Relaxed structures: TiCuAl5

One point defect at a time was put into TiCuAl5: Cu-on-Al antisite (site 1 of 5); O interstitial. The perfect cell has 28 atoms. Its lattice was held, and the atoms relaxed.

TiCuAl5 (R3m), relaxed in r2SCAN:
{"group": "R3m", "cell": {"a": 2.8, "c": 47.769}, "sites": [["Al", "3a", 0, 0, 0.1432], ["Al", "3a", 0, 0, 0.4275], ["Al", "3a", 0, 0, 0.712], ["Al", "3a", 0, 0, 0.8592], ["Al", "3a", 0, 0, 0.9964], ["Cu", "3a", 0, 0, 0.2874], ["Ti", "3a", 0, 0, 0.5742]]}

TiCuAl5 (R3m), relaxed in PBEsol:
{"group": "R3m", "cell": {"a": 2.795, "c": 47.994}, "sites": [["Al", "3a", 0, 0, 0.1437], ["Al", "3a", 0, 0, 0.4275], ["Al", "3a", 0, 0, 0.7115], ["Al", "3a", 0, 0, 0.86], ["Al", "3a", 0, 0, 0.9957], ["Cu", "3a", 0, 0, 0.2871], ["Ti", "3a", 0, 0, 0.5745]]}

A neutral Cu-on-Al antisite (site 1 of 5) in TiCuAl5 (R3m), 28-atom cell, relaxed in r2SCAN:
{"group": "R3m", "cell": {"a": 5.599, "c": 47.769}, "sites": [["Al", "3a", 0, 0, 0.1432], ["Al", "3a", 0, 0, 0.4271], ["Al", "3a", 0, 0, 0.7119], ["Al", "3a", 0, 0, 0.859], ["Al", "9b", 0, 0.5, 0.9958], ["Al", "9b", 0.0001, 0.5001, 0.711], ["Al", "9b", 0.0014, 0.5007, 0.1432], ["Al", "9b", 0.1669, 0.3338, 0.7604], ["Al", "9b", 0.1673, 0.3345, 0.193], ["Cu", "3a", 0, 0, 0.2871], ["Cu", "3a", 0, 0, 0.9999], ["Cu", "9b", 0.1724, 0.3448, 0.6212], ["Ti", "3a", 0, 0, 0.5753], ["Ti", "9b", 0.0034, 0.5017, 0.5742]]}

A neutral Cu-on-Al antisite (site 1 of 5) in TiCuAl5 (R3m), 28-atom cell, relaxed in PBEsol:
{"group": "R3m", "cell": {"a": 5.591, "c": 47.994}, "sites": [["Al", "3a", 0, 0, 0.1436], ["Al", "3a", 0, 0, 0.427], ["Al", "3a", 0, 0, 0.7116], ["Al", "3a", 0, 0, 0.8599], ["Al", "9b", 0.0004, 0.5002, 0.7105], ["Al", "9b", 0.0011, 0.5006, 0.1436], ["Al", "9b", 0.1667, 0.3334, 0.3284], ["Al", "9b", 0.1671, 0.3341, 0.7603], ["Al", "9b", 0.1671, 0.3343, 0.1938], ["Cu", "3a", 0, 0, 0.2868], ["Cu", "3a", 0, 0, 0.9992], ["Cu", "9b", 0.1731, 0.3462, 0.6209], ["Ti", "3a", 0, 0, 0.5757], ["Ti", "9b", 0.0038, 0.5019, 0.5746]]}

A neutral O interstitial in TiCuAl5 (R3m), 28-atom cell, relaxed in r2SCAN:
{"group": "R3m", "cell": {"a": 5.599, "c": 47.769}, "sites": [["Al", "3a", 0, 0, 0.138], ["Al", "3a", 0, 0, 0.4224], ["Al", "3a", 0, 0, 0.7072], ["Al", "3a", 0, 0, 0.8537], ["Al", "3a", 0, 0, 0.9922], ["Al", "9b", 0.0003, 0.5001, 0.1377], ["Al", "9b", 0.1668, 0.3336, 0.3251], ["Al", "9b", 0.1669, 0.3338, 0.7558], ["Al", "9b", 0.1669, 0.3338, 0.0406], ["Al", "9b", 0.173, 0.346, 0.187], ["Cu", "3a", 0, 0, 0.2829], ["Cu", "9b", 0.1693, 0.3386, 0.6164], ["O", "3a", 0, 0, 0.2091], ["Ti", "3a", 0, 0, 0.5708], ["Ti", "9b", 0.0027, 0.5014, 0.5701]]}

A neutral O interstitial in TiCuAl5 (R3m), 28-atom cell, relaxed in PBEsol:
{"group": "R3m", "cell": {"a": 5.591, "c": 47.994}, "sites": [["Al", "3a", 0, 0, 0.1387], ["Al", "3a", 0, 0, 0.4222], ["Al", "3a", 0, 0, 0.7067], ["Al", "3a", 0, 0, 0.8547], ["Al", "3a", 0, 0, 0.9914], ["Al", "9b", 0.0002, 0.5001, 0.1379], ["Al", "9b", 0.1667, 0.3334, 0.0401], ["Al", "9b", 0.1669, 0.3337, 0.3244], ["Al", "9b", 0.167, 0.334, 0.7557], ["Al", "9b", 0.1723, 0.3447, 0.1876], ["Cu", "3a", 0, 0, 0.2827], ["Cu", "9b", 0.1686, 0.3373, 0.616], ["O", "3a", 0, 0, 0.2111], ["Ti", "3a", 0, 0, 0.5707], ["Ti", "9b", 0.0039, 0.502, 0.5705]]}
